Relaxed structures: Sc5As4S

In Sc5As4S, a fraction x of the As atoms was replaced by Sb. Every composition used one cell of 10 atoms with 4 of these sites, and the atoms and the lattice relaxed.

Sc5As4S (Immm), relaxed in PBEsol (VASP):
{"group": "Immm", "cell": {"a": 3.797, "b": 5.369, "c": 18.974}, "sites": [["As", "4j", 0, 0.5, 0.1984], ["As", "4j", 0, 0.5, 0.4008], ["S", "2d", 0, 0.5, 0], ["Sc", "2a", 0, 0, 0], ["Sc", "4i", 0, 0, 0.2004], ["Sc", "4i", 0, 0, 0.4011]]}

Sc5SbAs3S (Imm2), relaxed in PBEsol (VASP):
{"group": "Imm2", "cell": {"a": 3.837, "b": 5.474, "c": 19.31}, "sites": [["As", "2b", 0, 0.5, 0.1949], ["As", "2b", 0, 0.5, 0.6029], ["As", "2b", 0, 0.5, 0.8015], ["S", "2b", 0, 0.5, 0.0009], ["Sb", "2b", 0, 0.5, 0.4004], ["Sc", "2a", 0, 0, 0.0087], ["Sc", "2a", 0, 0, 0.2018], ["Sc", "2a", 0, 0, 0.4011], ["Sc", "2a", 0, 0, 0.5974], ["Sc", "2a", 0, 0, 0.7905]]}

Sc5Sb2As2S (Imm2), relaxed in PBEsol (VASP):
{"group": "Imm2", "cell": {"a": 3.884, "b": 5.567, "c": 19.603}, "sites": [["As", "2b", 0, 0.5, 0.603], ["As", "2b", 0, 0.5, 0.8016], ["S", "2b", 0, 0.5, 0.9973], ["Sb", "2b", 0, 0.5, 0.1942], ["Sb", "2b", 0, 0.5, 0.4044], ["Sc", "2a", 0, 0, 0.0103], ["Sc", "2a", 0, 0, 0.2028], ["Sc", "2a", 0, 0, 0.3992], ["Sc", "2a", 0, 0, 0.5876], ["Sc", "2a", 0, 0, 0.7995]]}

Sc5Sb3AsS (Imm2), relaxed in PBEsol (VASP):
{"group": "Imm2", "cell": {"a": 3.925, "b": 5.646, "c": 19.945}, "sites": [["As", "2b", 0, 0.5, 0.1941], ["S", "2b", 0, 0.5, 0.0039], ["Sb", "2b", 0, 0.5, 0.3949], ["Sb", "2b", 0, 0.5, 0.5998], ["Sb", "2b", 0, 0.5, 0.8073], ["Sc", "2a", 0, 0, 0.2025], ["Sc", "2a", 0, 0, 0.4151], ["Sc", "2a", 0, 0, 0.5983], ["Sc", "2a", 0, 0, 0.7862], ["Sc", "2a", 0, 0, 0.998]]}

Sc5Sb4S (Immm), relaxed in PBEsol (VASP):
{"group": "Immm", "cell": {"a": 3.978, "b": 5.719, "c": 20.236}, "sites": [["S", "2d", 0, 0.5, 0], ["Sb", "4j", 0, 0.5, 0.1938], ["Sb", "4j", 0, 0.5, 0.3995], ["Sc", "2a", 0, 0, 0], ["Sc", "4i", 0, 0, 0.2031], ["Sc", "4i", 0, 0, 0.4119]]}
